Computed properties of TiNbZn6 (P4/mmm)

This crystal was derived from HfNbZn6 (P4/mmm) by replacing Hf by Ti.

How was it computed?
We optimised the atoms and lattice with plane-wave r2SCAN in our DFT code, keeping the symmetry. For comparison we relaxed it with the hybrid HSE06 (our DFT code) and PBEsol (our DFT code).

Computing times, on virtual CPUs of a shared AMD EPYC server
Method | k-points | One run
r2SCAN (our DFT code) | 10×10×5 | 45 s on 1 CPU
PBEsol (our DFT code) | 10×10×5 | 28 s on 1 CPU
TPSS (VASP) | 10×10×5 | not given
HSE06 (our DFT code) | 8×8×4 | 58 s on 4 CPUs
One run is the wall time to compute the 8-atom cell from scratch, at fixed geometry with those k-points, plus any analysis of its bands, orbitals and charges, which differs between methods.

The resistivity is only the part that phonons cause in a perfect, ordered crystal, by the Boltzmann equation with harmonic phonons and no thermal expansion. In tests, half of 74 compounds measured 1.1 to 2 times r2SCAN's value, or 1.2 to 2.1 times PBEsol's, in part from their defects. A quarter measured more, carbides often several times as much, and a few about a third less than was computed. The mean over directions is the inverse of the mean conductivity, and is near a polycrystal's value. HSE06 tends to make a metal's bands too wide and its moments too large, so a GGA is often nearer to measurement.

Where are the atoms?
The crystal is tetragonal (P4/mmm). Its primitive cell in POSCAR format:
TiNbZn6
1.0
3.8914 0 0
0 3.8914 0
0 0 7.7742
Zn Nb Ti
6 1 1
Direct
0.5 0.5 0
0.5 0.5 0.5
0 0.5 0.2479
0 0.5 0.7521
0.5 0 0.2479
0.5 0 0.7521
0 0 0.5
0 0 0

What does the calculation predict?
Property | r2SCAN | HSE06 | PBEsol
Formation energy (eV/atom) | −0.206 | −0.164 | −0.192
Volume per atom (Å³) | 14.72 | 15.06 | 14.45
Resistivity from phonons at 300 K (mean over directions), in μΩ cm | 24.0 | n/a | 23.1
Bulk modulus (GPa) | n/a | n/a | 127

It has no band gap in r2SCAN, and the states at the Fermi level are mainly Ti d and Nb d. It has none in HSE06 either.

What is known of its stability?
At 0 K, r2SCAN finds no imaginary vibration in a supercell of 144 atoms.